Mg4Zr3TiO12 (P-1)

Mg4Zr3TiO12 was modelled from CaTiO3 (Pnma) by replacing Ca by Mg, then replacing 75% of the Ti by Zr in an ordered pattern.

Method
We optimised the atoms and lattice with plane-wave HSE06 in our DFT code, keeping the symmetry. For comparison we relaxed it with r2SCAN (our DFT code) and the machine-learned potential MACE-MPA-0.

Computing times, on virtual CPUs of a shared AMD EPYC server
Method | k-points | One run
HSE06 (our DFT code) | 4×3×4 | 87 s on 2 CPUs
r2SCAN (our DFT code) | 4×3×4 | 56 s on 1 CPU
rSCAN (VASP) | 4×3×4 | not given
TPSSh (VASP) | 2×2×2 | not given
MACE-MPA-0 | n/a | under 1 s on 1 CPU
One run is the wall time to compute the 20-atom cell from scratch, at fixed geometry with those k-points, plus any analysis of its bands, orbitals and charges, which differs between methods.

A machine-learned potential finds that this structure, once disturbed, distorts and gains at least 28 meV per atom.

Structure
data_Mg4Zr3TiO12
_symmetry_space_group_name_H-M 'P-1'
_symmetry_Int_Tables_number 2
_cell_length_a 5.243
_cell_length_b 5.413
_cell_length_c 7.734
_cell_angle_alpha 91.72
_cell_angle_beta 90.04
_cell_angle_gamma 90.43
loop_
_atom_site_label
_atom_site_fract_x
_atom_site_fract_y
_atom_site_fract_z
O1 0.6319 0.4187 0.2508
O2 0.1265 0.0768 0.7406
O3 0.6874 0.1757 0.5608
O4 0.1667 0.3079 0.4363
O5 0.165 0.3312 0.0751
O6 0.3332 0.8301 0.0787
Mg1 0.5036 0.0374 0.2654
Mg2 0.0001 0.5445 0.2626
Zr1 0 0 0
Zr2 0.5 0.5 0
Zr3 0.5 0.5 0.5
Ti1 0 0 0.5

Properties
Band gap (eV): HSE06 gives 4.47, r2SCAN gives 3.21
Formation energy (eV/atom): HSE06 gives −3.111, r2SCAN gives −3.260, MACE-MPA-0 gives −3.098
Volume per atom (Å³): HSE06 gives 10.97, r2SCAN gives 11.04, MACE-MPA-0 gives 11.43
Bulk modulus (GPa): MACE-MPA-0 gives 166

In HSE06 the gap is direct.

Stability
At 0 K, PBEsol in our DFT code finds it unstable, with imaginary vibration at the zone centre (down to 131i cm⁻¹).